Relaxed structures: MgTaOs2

In MgTaOs2, a fraction x of the Ta atoms was replaced by Ti. Every composition used one cell of 12 atoms with 3 of these sites, and the atoms and the lattice relaxed.

MgTaOs2 (P4/mmm), relaxed in r2SCAN (our DFT code):
{"group": "P4/mmm", "cell": {"a": 3.15, "c": 6.228}, "sites": [["Mg", "1a", 0, 0, 0], ["Os", "2h", 0.5, 0.5, 0.2554], ["Ta", "1b", 0, 0, 0.5]]}

MgTaOs2 (P4/mmm), relaxed in vdW-DF-cx (VASP):
{"group": "P4/mmm", "cell": {"a": 3.147, "c": 6.219}, "sites": [["Mg", "1a", 0, 0, 0], ["Os", "2h", 0.5, 0.5, 0.2552], ["Ta", "1b", 0, 0, 0.5]]}

MgTaOs2 (P4/mmm), relaxed in MS0 (VASP):
{"group": "P4/mmm", "cell": {"a": 3.133, "c": 6.201}, "sites": [["Mg", "1a", 0, 0, 0], ["Os", "2h", 0.5, 0.5, 0.2564], ["Ta", "1b", 0, 0, 0.5]]}

MgTaOs2 (P4/mmm), relaxed in r2SCAN+SOC (our DFT code):
{"group": "P4/mmm", "cell": {"a": 3.153, "c": 6.221}, "sites": [["Mg", "1a", 0, 0, 0], ["Os", "2h", 0.5, 0.5, 0.2552], ["Ta", "1b", 0, 0, 0.5]]}

Mg3Ta2TiOs6 (Cmmm), relaxed in PBEsol (our DFT code):
{"group": "Cmmm", "cell": {"a": 4.415, "b": 13.233, "c": 6.192}, "sites": [["Mg", "2a", 0, 0, 0], ["Mg", "4i", 0, 0.3328, 0], ["Os", "4l", 0, 0.5, 0.2577], ["Os", "8n", 0, 0.1656, 0.2576], ["Ta", "4j", 0, 0.3347, 0.5], ["Ti", "2d", 0, 0, 0.5]]}

Mg3Ta2TiOs6 (Cmmm), relaxed in vdW-DF-cx (VASP):
{"group": "Cmmm", "cell": {"a": 4.426, "b": 13.267, "c": 6.207}, "sites": [["Mg", "2a", 0, 0, 0], ["Mg", "4i", 0, 0.3328, 0], ["Os", "4l", 0, 0.5, 0.2574], ["Os", "8n", 0, 0.1656, 0.2571], ["Ta", "4j", 0, 0.3347, 0.5], ["Ti", "2d", 0, 0, 0.5]]}

Mg3Ta2TiOs6 (Cmmm), relaxed in MS0 (VASP):
{"group": "Cmmm", "cell": {"a": 4.412, "b": 13.227, "c": 6.182}, "sites": [["Mg", "2a", 0, 0, 0], ["Mg", "4i", 0, 0.333, 0], ["Os", "4l", 0, 0.5, 0.2577], ["Os", "8n", 0, 0.166, 0.258], ["Ta", "4j", 0, 0.3347, 0.5], ["Ti", "2d", 0, 0, 0.5]]}

Mg3Ta2TiOs6 (Cmmm), relaxed in r2SCAN+SOC (our DFT code):
{"group": "Cmmm", "cell": {"a": 4.435, "b": 13.299, "c": 6.207}, "sites": [["Mg", "2a", 0, 0, 0], ["Mg", "4i", 0, 0.3329, 0], ["Os", "4l", 0, 0.5, 0.2571], ["Os", "8n", 0, 0.1659, 0.2571], ["Ta", "4j", 0, 0.3347, 0.5], ["Ti", "2d", 0, 0, 0.5]]}

Mg3Ta2TiOs6 (Cmmm), relaxed in HSE06 (our DFT code):
{"group": "Cmmm", "cell": {"a": 4.417, "b": 13.245, "c": 6.205}, "sites": [["Mg", "2a", 0, 0, 0], ["Mg", "4i", 0, 0.3327, 0], ["Os", "4l", 0, 0.5, 0.2575], ["Os", "8n", 0, 0.1657, 0.2574], ["Ta", "4j", 0, 0.3348, 0.5], ["Ti", "2d", 0, 0, 0.5]]}

Mg3TaTi2Os6 (Cmmm), relaxed in PBEsol (our DFT code):
{"group": "Cmmm", "cell": {"a": 4.383, "b": 13.138, "c": 6.193}, "sites": [["Mg", "2b", 0, 0.5, 0], ["Mg", "4i", 0, 0.1663, 0], ["Os", "4k", 0, 0, 0.2592], ["Os", "8n", 0, 0.332, 0.2613], ["Ta", "2c", 0, 0.5, 0.5], ["Ti", "4j", 0, 0.1677, 0.5]]}

MgTiOs2 (Cmmm), relaxed in r2SCAN (our DFT code):
{"group": "Cmmm", "cell": {"a": 4.368, "b": 4.373, "c": 6.208}, "sites": [["Mg", "2a", 0, 0, 0], ["Os", "4l", 0, 0.5, 0.2634], ["Ti", "2d", 0, 0, 0.5]]}

MgTiOs2 (Cmmm), relaxed in PBEsol (our DFT code):
{"group": "Cmmm", "cell": {"a": 4.342, "b": 4.345, "c": 6.21}, "sites": [["Mg", "2a", 0, 0, 0], ["Os", "4l", 0, 0.5, 0.2648], ["Ti", "2d", 0, 0, 0.5]]}

MgTiOs2 (Cmmm), relaxed in MS0 (VASP):
{"group": "Cmmm", "cell": {"a": 4.361, "b": 4.362, "c": 6.173}, "sites": [["Mg", "2a", 0, 0, 0], ["Os", "4l", 0, 0.5, 0.2635], ["Ti", "2d", 0, 0, 0.5]]}

MgTiOs2 (Cmmm), relaxed in r2SCAN+SOC (our DFT code):
{"group": "Cmmm", "cell": {"a": 4.379, "b": 4.381, "c": 6.188}, "sites": [["Mg", "2a", 0, 0, 0], ["Os", "4l", 0, 0.5, 0.2632], ["Ti", "2d", 0, 0, 0.5]]}
